Relaxed structures: Mg2SiO4

In Mg2SiO4, one Mg atom in 8 (site 1 of 2) was replaced by Sc, Zr or Re. All runs used one cell of 28 atoms, in which the atoms and the lattice relaxed.

Sc substituting for Mg (site 1 of 2) in Mg2SiO4 (P-3m1), 1 in 8, spin-polarized, relaxed in r2SCAN (VASP):
{"group": "P-3m1", "cell": {"a": 6.03, "c": 9.514}, "sites": [["Mg", "1b", 0, 0, 0.5], ["Mg", "6i", 0.0004, 0.5002, 0.2513], ["O", "2d", "1/3", "2/3", 0.3662], ["O", "2d", "1/3", "2/3", 0.8653], ["O", "6i", 0.1899, 0.3798, 0.6111], ["O", "6i", 0.1916, 0.3833, 0.1115], ["Sc", "1a", 0, 0, 0], ["Si", "2d", "1/3", "2/3", 0.0352], ["Si", "2d", "1/3", "2/3", 0.5363]]}

Sc substituting for Mg (site 1 of 2) in Mg2SiO4 (P-3m1), 1 in 8, spin-polarized, relaxed in PBEsol (VASP):
{"group": "P-3m1", "cell": {"a": 6.023, "c": 9.562}, "sites": [["Mg", "1b", 0, 0, 0.5], ["Mg", "6i", 0, 0.5, 0.2516], ["O", "2d", "1/3", "2/3", 0.3647], ["O", "2d", "1/3", "2/3", 0.8637], ["O", "6i", 0.1891, 0.3782, 0.6106], ["O", "6i", 0.1902, 0.3803, 0.1103], ["Sc", "1a", 0, 0, 0], ["Si", "2d", "1/3", "2/3", 0.0338], ["Si", "2d", "1/3", "2/3", 0.5353]]}

Zr substituting for Mg (site 1 of 2) in Mg2SiO4 (P-3m1), 1 in 8, spin-polarized, relaxed in r2SCAN (VASP):
{"group": "P-3m1", "cell": {"a": 6.083, "c": 9.49}, "sites": [["Mg", "1b", 0, 0, 0.5], ["Mg", "6i", 0.0003, 0.5002, 0.2516], ["O", "2d", "1/3", "2/3", 0.3657], ["O", "2d", "1/3", "2/3", 0.8645], ["O", "6i", 0.1909, 0.3817, 0.6109], ["O", "6i", 0.1935, 0.3871, 0.1116], ["Si", "2d", "1/3", "2/3", 0.0347], ["Si", "2d", "1/3", "2/3", 0.5364], ["Zr", "1a", 0, 0, 0]]}

Zr substituting for Mg (site 1 of 2) in Mg2SiO4 (P-3m1), 1 in 8, spin-polarized, relaxed in PBEsol (VASP):
{"group": "P-3m1", "cell": {"a": 6.07, "c": 9.549}, "sites": [["Mg", "1b", 0, 0, 0.5], ["Mg", "6i", 0.0003, 0.5001, 0.7475], ["O", "2d", "1/3", "2/3", 0.3636], ["O", "2d", "1/3", "2/3", 0.8619], ["O", "6i", 0.1899, 0.3798, 0.61], ["O", "6i", 0.1916, 0.3831, 0.1092], ["Si", "2d", "1/3", "2/3", 0.032], ["Si", "2d", "1/3", "2/3", 0.5348], ["Zr", "1a", 0, 0, 0]]}

Re substituting for Mg (site 1 of 2) in Mg2SiO4 (P-3m1), 1 in 8, spin-polarized, relaxed in r2SCAN (VASP):
{"group": "P-3m1", "cell": {"a": 5.974, "c": 9.505}, "sites": [["Mg", "1b", 0, 0, 0.5], ["Mg", "6i", 0, 0.5, 0.7495], ["O", "2d", "1/3", "2/3", 0.365], ["O", "2d", "1/3", "2/3", 0.8622], ["O", "6i", 0.1889, 0.3779, 0.6106], ["O", "6i", 0.1903, 0.3806, 0.1081], ["Re", "1a", 0, 0, 0], ["Si", "2d", "1/3", "2/3", 0.0312], ["Si", "2d", "1/3", "2/3", 0.5356]]}

Re substituting for Mg (site 1 of 2) in Mg2SiO4 (P-3m1), 1 in 8, spin-polarized, relaxed in PBEsol (VASP):
{"group": "P-3m1", "cell": {"a": 5.965, "c": 9.541}, "sites": [["Mg", "1b", 0, 0, 0.5], ["Mg", "6i", 0.0002, 0.5001, 0.7497], ["O", "2d", "1/3", "2/3", 0.3635], ["O", "2d", "1/3", "2/3", 0.8599], ["O", "6i", 0.188, 0.3761, 0.6102], ["O", "6i", 0.1887, 0.3773, 0.1063], ["Re", "1a", 0, 0, 0], ["Si", "2d", "1/3", "2/3", 0.0292], ["Si", "2d", "1/3", "2/3", 0.5348]]}
